Trigonal Al7As3Sb4 from first principles

Al7As3Sb4 was derived from In7As3Sb4 (R3m; itself made from InSb by substitution) by replacing In by Al.

Our DFT code relaxed the cell in r2SCAN, with our DFT code's soft PAW datasets, plane waves to 500 eV, Gaussian smearing of 0.02 eV. That geometry also served for the hybrid HSE06 (our DFT code).

Computing times, on virtual CPUs of a shared AMD EPYC server
Method | k-points | One run
r2SCAN (our DFT code) | 7×7×7 | 98 s on 2 CPUs
MGGAC (VASP) | 7×7×7 | not given
HSE06 (our DFT code) | 4×4×4 | 90 s on 4 CPUs
r2SCAN0+SOC (our DFT code) | 4×4×4 | 5.6 min on 16 CPUs
One run is the wall time to compute the 14-atom cell from scratch, at fixed geometry with those k-points, plus any analysis of its bands, orbitals and charges, which differs between methods.

Spin-orbit coupling is left out of the properties listed below, though the crystal holds Sb. For the thermal conductivity, force constants were fitted to randomly displaced supercells, with k-meshes of their own, for the phonons' Boltzmann equation with three-phonon, four-phonon and isotope scattering. The crystal is perfect, ordered and at its 0 K volume, and conduction and scattering by electrons are left out. With r2SCAN or PBEsol, half of about 90 measured crystals came within a fifth and nine in ten within a factor of 2, not counting the softest and most anharmonic, for which no value is given. A random alloy can conduct several times less than an ordered one, and tens of times less if its masses differ widely. A learned potential lacks long-range dipole forces, and is typically 10 to 25% from DFT.

The crystal is trigonal (R3m). Its primitive cell in fractional coordinates:
a, b, c = 4.218, 4.218, 24.265 Å; α, β, γ = 90°, 94.99°, 120°
As 0.9284 0.9642 0.8927
As 0.5066 0.2533 0.7598
As 0.3502 0.6751 0.0254
Al 0.9965 0.9983 0.9948
Al 0.5747 0.2873 0.862
Al 0.1529 0.5764 0.7293
Al 0.7192 0.8596 0.5788
Al 0.2856 0.1428 0.4284
Al 0.852 0.426 0.278
Al 0.4183 0.7092 0.1275
Sb 0.0793 0.5396 0.6189
Sb 0.6457 0.8228 0.4685
Sb 0.2121 0.106 0.3181
Sb 0.7785 0.3893 0.1678

At 0 K, r2SCAN finds no imaginary vibration at the zone centre.

Band gap (eV): r2SCAN gives 0.88, HSE06 gives 1.15
Formation energy (eV/atom): r2SCAN gives −0.384
Volume per atom (Å³): r2SCAN gives 26.57
Mean lattice thermal conductivity at 300 K (W/(m K)): r2SCAN gives 32.1

In r2SCAN the gap is direct; the valence edge is mainly Sb p; the conduction edge is mainly Al s and As s. r2SCAN0 typically makes a semiconductor's gap 0.7 eV too wide. The hybrid r2SCAN0+SOC in our DFT code disagrees on the band gap, giving 1.78 eV. LDA in the program VASP disagrees on the band gap, giving 0.38 eV.